Relaxed structures: In2Al3Sb5

In In2Al3Sb5, every Al atom was replaced by B, Ga or Au. Each began in the structure of In2Al3Sb5, and the atoms and the lattice relaxed within its symmetry.

In2Ga3Sb5 (R3m), held on the lattice of In2Al3Sb5, relaxed in PBEsol (VASP):
{"group": "R3m", "cell": {"a": 4.46, "c": 54.612}, "sites": [["Ga", "3a", 0, 0, 0.4015], ["Ga", "3a", 0, 0, 0.6001], ["Ga", "3a", 0, 0, 0.7987], ["In", "3a", 0, 0, 0.0004], ["In", "3a", 0, 0, 0.199], ["Sb", "3a", 0, 0, 0.1472], ["Sb", "3a", 0, 0, 0.3529], ["Sb", "3a", 0, 0, 0.5515], ["Sb", "3a", 0, 0, 0.75], ["Sb", "3a", 0, 0, 0.9487]]}
